Crystal record: Hf3PtSe8 (C2/m)

The starting structure is that of HfSe2 (P-3m1), with 1/4 of the Hf replaced by Pt in one ordered arrangement.

VASP relaxed the cell in HSE06+D3, with PBE PAW potentials (Se, Hf_pv, Pt), a 450 eV cutoff, Gaussian smearing of 0.02 eV, 25% exact exchange screened at 0.2 1/Å, Pulay mixing, and energies, forces and stresses corrected to twice the k-points along each axis by r2SCAN's change. A copy was also relaxed with r2SCAN+D3(BJ) (our DFT code).

Computing times, on virtual CPUs of a shared AMD EPYC server
Method | k-points | One run
HSE06+D3 (VASP) | 3×3×3 | not given
r2SCAN+D3(BJ) (our DFT code) | 7×7×7 | 2.5 min on 4 CPUs
r2SCAN+D3(BJ)-ATM (our DFT code) | 7×7×7 | 82 s on 2 CPUs
HISS (our DFT code) | 4×4×4 | 76 s on 6 CPUs
One run is the wall time to compute the 12-atom cell from scratch, at fixed geometry with those k-points, plus any analysis of its bands, orbitals and charges, which differs between methods. Semilocal runs correct the energies, forces and stresses of HSE06+D3 (VASP) and HISS (our DFT code) for a coarse k-mesh, and a single run's time leaves them out.

Spin-orbit coupling is left out of the properties listed below, though the crystal holds Pt. HSE06+D3 (VASP): In tests on layered crystals, this functional mostly had a layer's own lattice within 1%, but put the layers 2 to 3% too far apart. The HSE06+D3 k-mesh is coarse, which can put its gap about 0.1 eV off.

The crystal is monoclinic (C2/m). Its primitive cell in POSCAR format:
Hf3PtSe8
1.0
0 -3.7284 0
7.1001 1.8642 0.0721
1.3745 1.8642 11.2507
Se Hf Pt
8 3 1
Direct
0.3696 0.9598 0.7795
0.6157 0.4971 0.7342
0.8742 0.231 0.5174
0.1258 0.769 0.4826
0.3843 0.5029 0.2658
0.6304 0.0402 0.2205
0.887 0.7582 0.0157
0.113 0.2418 0.9843
0.9905 0.2274 0.7536
0.5 0.5 0.5
0.0095 0.7726 0.2464
0.5 0 0

At 0 K, rVV10 in our DFT code finds no imaginary vibration at the zone centre, though the machine-learned potential PET-OMAD-S+D3(BJ) finds a vibration that is very soft or unstable.

Property | HSE06+D3 | r2SCAN+D3(BJ)
Band gap (eV) | 0.98 | 0.54
Formation energy (eV/atom) | n/a | −1.234
Volume per atom (Å³) | 24.79 | 24.52

In HSE06+D3 the gap is indirect; the valence edge is mainly Se p. The machine-learned potential PET-OMAD-S+D3(BJ) disagrees on the volume per atom, giving 21.86 Å³. rVV10 in our DFT code disagrees on the band gap, giving 0.18 eV.